Relaxed structures: TaNb2Mo13

In TaNb2Mo13, every Nb atom was replaced by Ti or W. Each began in the structure of TaNb2Mo13, and the atoms and the lattice relaxed within its symmetry.

TaNb2Mo13 (P4/mmm), relaxed in r2SCAN+SOC:
{"group": "P4/mmm", "cell": {"a": 6.349, "c": 6.349}, "sites": [["Mo", "1a", 0, 0, 0], ["Mo", "1b", 0, 0, 0.5], ["Mo", "1d", 0.5, 0.5, 0.5], ["Mo", "2f", 0, 0.5, 0], ["Mo", "8r", 0.2485, 0.2485, 0.2489], ["Nb", "2e", 0, 0.5, 0.5], ["Ta", "1c", 0.5, 0.5, 0]]}

TaTi2Mo13 (P4/mmm), relaxed in PBEsol:
{"group": "P4/mmm", "cell": {"a": 6.273, "c": 6.27}, "sites": [["Mo", "1a", 0, 0, 0], ["Mo", "1b", 0, 0, 0.5], ["Mo", "1d", 0.5, 0.5, 0.5], ["Mo", "2f", 0, 0.5, 0], ["Mo", "8r", 0.2485, 0.2485, 0.2502], ["Ta", "1c", 0.5, 0.5, 0], ["Ti", "2e", 0, 0.5, 0.5]]}

TaTi2Mo13 (P4/mmm), relaxed in r2SCAN+SOC:
{"group": "P4/mmm", "cell": {"a": 6.315, "c": 6.313}, "sites": [["Mo", "1a", 0, 0, 0], ["Mo", "1b", 0, 0, 0.5], ["Mo", "1d", 0.5, 0.5, 0.5], ["Mo", "2f", 0, 0.5, 0], ["Mo", "8r", 0.2485, 0.2485, 0.2497], ["Ta", "1c", 0.5, 0.5, 0], ["Ti", "2e", 0, 0.5, 0.5]]}

TaTi2Mo13 (P4/mmm), relaxed in HSE06:
{"group": "P4/mmm", "cell": {"a": 6.285, "c": 6.282}, "sites": [["Mo", "1a", 0, 0, 0], ["Mo", "1b", 0, 0, 0.5], ["Mo", "1d", 0.5, 0.5, 0.5], ["Mo", "2f", 0, 0.5, 0], ["Mo", "8r", 0.2482, 0.2482, 0.2496], ["Ta", "1c", 0.5, 0.5, 0], ["Ti", "2e", 0, 0.5, 0.5]]}

TaW2Mo13 (P4/mmm), relaxed in PBEsol:
{"group": "P4/mmm", "cell": {"a": 6.281, "c": 6.28}, "sites": [["Mo", "1a", 0, 0, 0], ["Mo", "1b", 0, 0, 0.5], ["Mo", "1d", 0.5, 0.5, 0.5], ["Mo", "2f", 0, 0.5, 0], ["Mo", "8r", 0.2487, 0.2487, 0.2509], ["Ta", "1c", 0.5, 0.5, 0], ["W", "2e", 0, 0.5, 0.5]]}

TaW2Mo13 (P4/mmm), relaxed in r2SCAN+SOC:
{"group": "P4/mmm", "cell": {"a": 6.322, "c": 6.321}, "sites": [["Mo", "1a", 0, 0, 0], ["Mo", "1b", 0, 0, 0.5], ["Mo", "1d", 0.5, 0.5, 0.5], ["Mo", "2f", 0, 0.5, 0], ["Mo", "8r", 0.2486, 0.2486, 0.251], ["Ta", "1c", 0.5, 0.5, 0], ["W", "2e", 0, 0.5, 0.5]]}

TaW2Mo13 (P4/mmm), relaxed in HSE06:
{"group": "P4/mmm", "cell": {"a": 6.295, "c": 6.295}, "sites": [["Mo", "1a", 0, 0, 0], ["Mo", "1b", 0, 0, 0.5], ["Mo", "1d", 0.5, 0.5, 0.5], ["Mo", "2f", 0, 0.5, 0], ["Mo", "8r", 0.2482, 0.2482, 0.251], ["Ta", "1c", 0.5, 0.5, 0], ["W", "2e", 0, 0.5, 0.5]]}
